Relaxed structures: HgZnSnS4

A uniaxial stress strained HgZnSnS4 along [110]. Positive strain is tensile. The atoms and the rest of the lattice relaxed, so that the only stress is the imposed one.

HgZnSnS4 (I-4), -1.5% uniaxial strain along [110], relaxed in PBEsol (VASP):
{"group": "C2", "cell": {"a": 7.784, "b": 10.742, "c": 5.538, "beta": 134.58}, "sites": [["Hg", "2a", 0, 0.0016, 0], ["S", "4c", 0.2204, 0.3656, 0.9742], ["S", "4c", 0.2474, 0.6332, 0.4654], ["Sn", "2b", 0, 0.7505, 0.5], ["Zn", "2a", 0, 0.5003, 0]]}

HgZnSnS4 (I-4), -3% uniaxial strain along [110], relaxed in PBEsol (VASP):
{"group": "C2", "cell": {"a": 7.666, "b": 10.839, "c": 5.484, "beta": 134.11}, "sites": [["Hg", "2a", 0, 0.0036, 0], ["S", "4c", 0.2202, 0.3647, 0.9726], ["S", "4c", 0.2493, 0.6328, 0.4643], ["Sn", "2b", 0, 0.751, 0.5], ["Zn", "2a", 0, 0.5004, 0]]}

HgZnSnS4 (I-4), -4.5% uniaxial strain along [110], relaxed in PBEsol (VASP):
{"group": "C2", "cell": {"a": 7.547, "b": 10.934, "c": 5.428, "beta": 133.6}, "sites": [["Hg", "2a", 0, 0.0058, 0], ["S", "4c", 0.2202, 0.3638, 0.9711], ["S", "4c", 0.2489, 0.1323, 0.5371], ["Sn", "2b", 0, 0.7516, 0.5], ["Zn", "2a", 0, 0.5003, 0]]}

HgZnSnS4 (I-4), -4.5% uniaxial strain along [110], other dimensions held, relaxed in PBEsol (VASP):
{"group": "C2", "cell": {"a": 7.547, "b": 10.641, "c": 5.464, "beta": 133.68}, "sites": [["Hg", "2a", 0, 0.9941, 0], ["S", "4c", 0.2099, 0.3664, 0.4641], ["S", "4c", 0.2498, 0.1381, 0.9675], ["Sn", "2b", 0, 0.748, 0.5], ["Zn", "2a", 0, 0.4989, 0]]}
